Relaxed structures: MgRu2B2

In MgRu2B2, one Ru atom in 12 was replaced by Co, Cu or Pt. All runs used one cell of 30 atoms, in which the atoms and the lattice relaxed.

MgRu2B2 (P4/mbm), relaxed in r2SCAN:
{"group": "P4/mbm", "cell": {"a": 6.074, "c": 2.869}, "sites": [["B", "4g", 0.118, 0.382, 0], ["Mg", "2a", 0, 0, 0], ["Ru", "4h", 0.1606, 0.6606, 0.5]]}

MgRu2B2 (P4/mbm), relaxed in PBEsol:
{"group": "P4/mbm", "cell": {"a": 6.067, "c": 2.845}, "sites": [["B", "4g", 0.1205, 0.3795, 0], ["Mg", "2a", 0, 0, 0], ["Ru", "4h", 0.1599, 0.6599, 0.5]]}

MgRu2B2 (P4/mbm), relaxed in r2SCAN+rVV10:
{"group": "P4/mbm", "cell": {"a": 6.062, "c": 2.862}, "sites": [["B", "4g", 0.1186, 0.3814, 0], ["Mg", "2a", 0, 0, 0], ["Ru", "4h", 0.1608, 0.6608, 0.5]]}

MgRu2B2 (P4/mbm), relaxed in HSE06:
{"group": "P4/mbm", "cell": {"a": 6.052, "c": 2.854}, "sites": [["B", "4g", 0.1183, 0.3817, 0], ["Mg", "2a", 0, 0, 0], ["Ru", "4h", 0.1597, 0.6597, 0.5]]}

Co substituting for Ru in MgRu2B2 (P4/mbm), 1 in 12, relaxed in r2SCAN:
{"group": "Amm2", "cell": {"a": 8.583, "b": 8.464, "c": 8.671}, "sites": [["B", "2b", 0.5, 0, 0.1127], ["B", "2b", 0.5, 0, 0.8807], ["B", "4c", 0.1576, 0, 0.8802], ["B", "4c", 0.1716, 0, 0.1173], ["B", "4e", 0.5, 0.1184, 0.5053], ["B", "8f", 0.1639, 0.1153, 0.5018], ["Co", "2a", 0, 0, 0.6307], ["Mg", "4e", 0.5, 0.2457, 0.2489], ["Mg", "8f", 0.1651, 0.2479, 0.7493], ["Ru", "2a", 0, 0, 0.3278], ["Ru", "4c", 0.3298, 0, 0.6728], ["Ru", "4c", 0.3326, 0, 0.3538], ["Ru", "4d", 0, 0.1656, 0.0038], ["Ru", "8f", 0.3325, 0.1623, 0.9948]]}

Co substituting for Ru in MgRu2B2 (P4/mbm), 1 in 12, relaxed in PBEsol:
{"group": "Amm2", "cell": {"a": 8.498, "b": 8.478, "c": 8.637}, "sites": [["B", "2b", 0.5, 0, 0.1174], ["B", "2b", 0.5, 0, 0.8794], ["B", "4c", 0.1568, 0, 0.8772], ["B", "4c", 0.1716, 0, 0.1202], ["B", "4e", 0.5, 0.1208, 0.5036], ["B", "8f", 0.1635, 0.1174, 0.5018], ["Co", "2a", 0, 0, 0.6376], ["Mg", "4e", 0.5, 0.2472, 0.249], ["Mg", "8f", 0.1652, 0.2478, 0.7495], ["Ru", "2a", 0, 0, 0.3319], ["Ru", "4c", 0.3295, 0, 0.6684], ["Ru", "4c", 0.3328, 0, 0.35], ["Ru", "4d", 0, 0.1642, 0.0037], ["Ru", "8f", 0.3325, 0.1613, 0.9961]]}

Co substituting for Ru in MgRu2B2 (P4/mbm), 1 in 12, relaxed in r2SCAN+rVV10:
{"group": "Amm2", "cell": {"a": 8.563, "b": 8.448, "c": 8.652}, "sites": [["B", "2b", 0.5, 0, 0.1137], ["B", "2b", 0.5, 0, 0.8805], ["B", "4c", 0.1566, 0, 0.8792], ["B", "4c", 0.1721, 0, 0.1179], ["B", "4e", 0.5, 0.1188, 0.5052], ["B", "8f", 0.1639, 0.1157, 0.5019], ["Co", "2a", 0, 0, 0.6317], ["Mg", "4e", 0.5, 0.2459, 0.2488], ["Mg", "8f", 0.1651, 0.248, 0.7493], ["Ru", "2a", 0, 0, 0.3283], ["Ru", "4c", 0.3297, 0, 0.6727], ["Ru", "4c", 0.3326, 0, 0.3531], ["Ru", "4d", 0, 0.1658, 0.004], ["Ru", "8f", 0.3325, 0.1625, 0.9947]]}

Co substituting for Ru in MgRu2B2 (P4/mbm), 1 in 12, relaxed in HSE06:
{"group": "Amm2", "cell": {"a": 8.541, "b": 8.414, "c": 8.668}, "sites": [["B", "2b", 0.5, 0, 0.1102], ["B", "2b", 0.5, 0, 0.8797], ["B", "4c", 0.1572, 0, 0.8814], ["B", "4c", 0.1725, 0, 0.1168], ["B", "4e", 0.5, 0.1183, 0.5062], ["B", "8f", 0.1644, 0.1153, 0.5016], ["Co", "2a", 0, 0, 0.6249], ["Mg", "4e", 0.5, 0.2449, 0.249], ["Mg", "8f", 0.1652, 0.2475, 0.7494], ["Ru", "2a", 0, 0, 0.3248], ["Ru", "4c", 0.3299, 0, 0.6746], ["Ru", "4c", 0.3325, 0, 0.3566], ["Ru", "4d", 0, 0.1664, 0.005], ["Ru", "8f", 0.3325, 0.1621, 0.9943]]}

Cu substituting for Ru in MgRu2B2 (P4/mbm), 1 in 12, relaxed in r2SCAN:
{"group": "Amm2", "cell": {"a": 8.609, "b": 8.463, "c": 8.722}, "sites": [["B", "2b", 0.5, 0, 0.1237], ["B", "2b", 0.5, 0, 0.8952], ["B", "4c", 0.1647, 0, 0.1113], ["B", "4c", 0.1796, 0, 0.8863], ["B", "4e", 0.5, 0.1151, 0.4938], ["B", "8f", 0.1556, 0.1123, 0.4968], ["Cu", "2a", 0, 0, 0.7073], ["Mg", "4e", 0.5, 0.2414, 0.752], ["Mg", "8f", 0.1686, 0.2476, 0.7502], ["Ru", "2a", 0, 0, 0.3259], ["Ru", "4c", 0.3224, 0, 0.6425], ["Ru", "4c", 0.3332, 0, 0.3281], ["Ru", "4d", 0, 0.167, 0.9995], ["Ru", "8f", 0.3338, 0.1644, 0.0082]]}

Cu substituting for Ru in MgRu2B2 (P4/mbm), 1 in 12, relaxed in PBEsol:
{"group": "Amm2", "cell": {"a": 8.531, "b": 8.45, "c": 8.715}, "sites": [["B", "2b", 0.5, 0, 0.1247], ["B", "2b", 0.5, 0, 0.8909], ["B", "4c", 0.1646, 0, 0.1146], ["B", "4c", 0.1779, 0, 0.8849], ["B", "4e", 0.5, 0.1176, 0.4941], ["B", "8f", 0.1576, 0.1143, 0.4968], ["Cu", "2a", 0, 0, 0.6947], ["Mg", "4e", 0.5, 0.2423, 0.7523], ["Mg", "8f", 0.1683, 0.2471, 0.7504], ["Ru", "2a", 0, 0, 0.3281], ["Ru", "4c", 0.3246, 0, 0.6441], ["Ru", "4c", 0.3328, 0, 0.3308], ["Ru", "4d", 0, 0.1657, 0.9997], ["Ru", "8f", 0.3337, 0.1638, 0.008]]}

Cu substituting for Ru in MgRu2B2 (P4/mbm), 1 in 12, relaxed in r2SCAN+rVV10:
{"group": "Amm2", "cell": {"a": 8.59, "b": 8.444, "c": 8.707}, "sites": [["B", "2b", 0.5, 0, 0.1239], ["B", "2b", 0.5, 0, 0.8944], ["B", "4c", 0.1648, 0, 0.1119], ["B", "4c", 0.1797, 0, 0.8858], ["B", "4e", 0.5, 0.1155, 0.4938], ["B", "8f", 0.1557, 0.1127, 0.4968], ["Cu", "2a", 0, 0, 0.7058], ["Mg", "4e", 0.5, 0.2414, 0.7522], ["Mg", "8f", 0.1686, 0.2475, 0.7503], ["Ru", "2a", 0, 0, 0.3256], ["Ru", "4c", 0.3227, 0, 0.6426], ["Ru", "4c", 0.3331, 0, 0.3278], ["Ru", "4d", 0, 0.167, 0.9996], ["Ru", "8f", 0.3338, 0.1647, 0.0085]]}

Pt substituting for Ru in MgRu2B2 (P4/mbm), 1 in 12, relaxed in r2SCAN:
{"group": "Amm2", "cell": {"a": 8.582, "b": 8.551, "c": 8.748}, "sites": [["B", "2b", 0.5, 0, 0.122], ["B", "2b", 0.5, 0, 0.8889], ["B", "4c", 0.1634, 0, 0.1191], ["B", "4c", 0.1678, 0, 0.8888], ["B", "4e", 0.5, 0.1189, 0.4944], ["B", "8f", 0.1719, 0.1204, 0.4941], ["Mg", "4e", 0.5, 0.2446, 0.7508], ["Mg", "8f", 0.168, 0.249, 0.7506], ["Pt", "2a", 0, 0, 0.6793], ["Ru", "2a", 0, 0, 0.3478], ["Ru", "4c", 0.3309, 0, 0.6449], ["Ru", "4c", 0.3331, 0, 0.3313], ["Ru", "4d", 0, 0.165, 0.0025], ["Ru", "8f", 0.3327, 0.1615, 0.0048]]}

Pt substituting for Ru in MgRu2B2 (P4/mbm), 1 in 12, relaxed in PBEsol:
{"group": "Amm2", "cell": {"a": 8.498, "b": 8.581, "c": 8.694}, "sites": [["B", "2b", 0.5, 0, 0.1232], ["B", "2b", 0.5, 0, 0.8822], ["B", "4c", 0.1645, 0, 0.1209], ["B", "4c", 0.1677, 0, 0.8845], ["B", "4e", 0.5, 0.1217, 0.4968], ["B", "8f", 0.1724, 0.1235, 0.4953], ["Mg", "4e", 0.5, 0.2472, 0.7503], ["Mg", "8f", 0.1679, 0.25, 0.7501], ["Pt", "2a", 0, 0, 0.672], ["Ru", "2a", 0, 0, 0.3457], ["Ru", "4c", 0.3313, 0, 0.6519], ["Ru", "4c", 0.3333, 0, 0.3367], ["Ru", "4d", 0, 0.1629, 0.0017], ["Ru", "8f", 0.333, 0.1599, 0.0024]]}

Pt substituting for Ru in MgRu2B2 (P4/mbm), 1 in 12, relaxed in r2SCAN+rVV10:
{"group": "Amm2", "cell": {"a": 8.559, "b": 8.544, "c": 8.718}, "sites": [["B", "2b", 0.5, 0, 0.1225], ["B", "2b", 0.5, 0, 0.8874], ["B", "4c", 0.1634, 0, 0.1194], ["B", "4c", 0.1683, 0, 0.8876], ["B", "4e", 0.5, 0.1196, 0.495], ["B", "8f", 0.172, 0.1212, 0.4944], ["Mg", "4e", 0.5, 0.2452, 0.7508], ["Mg", "8f", 0.168, 0.2492, 0.7505], ["Pt", "2a", 0, 0, 0.6776], ["Ru", "2a", 0, 0, 0.347], ["Ru", "4c", 0.3309, 0, 0.6468], ["Ru", "4c", 0.3332, 0, 0.3322], ["Ru", "4d", 0, 0.1649, 0.0021], ["Ru", "8f", 0.3327, 0.1613, 0.0045]]}

Pt substituting for Ru in MgRu2B2 (P4/mbm), 1 in 12, relaxed in HSE06:
{"group": "Amm2", "cell": {"a": 8.53, "b": 8.511, "c": 8.749}, "sites": [["B", "2b", 0.5, 0, 0.1246], ["B", "2b", 0.5, 0, 0.8937], ["B", "4c", 0.1617, 0, 0.1202], ["B", "4c", 0.1679, 0, 0.8895], ["B", "4e", 0.5, 0.1195, 0.4931], ["B", "8f", 0.174, 0.1222, 0.4923], ["Mg", "4e", 0.5, 0.2427, 0.7514], ["Mg", "8f", 0.1678, 0.2484, 0.7507], ["Pt", "2a", 0, 0, 0.6771], ["Ru", "2a", 0, 0, 0.3532], ["Ru", "4c", 0.3304, 0, 0.6404], ["Ru", "4c", 0.3331, 0, 0.3291], ["Ru", "4d", 0, 0.1645, 0.0023], ["Ru", "8f", 0.3327, 0.1614, 0.0068]]}
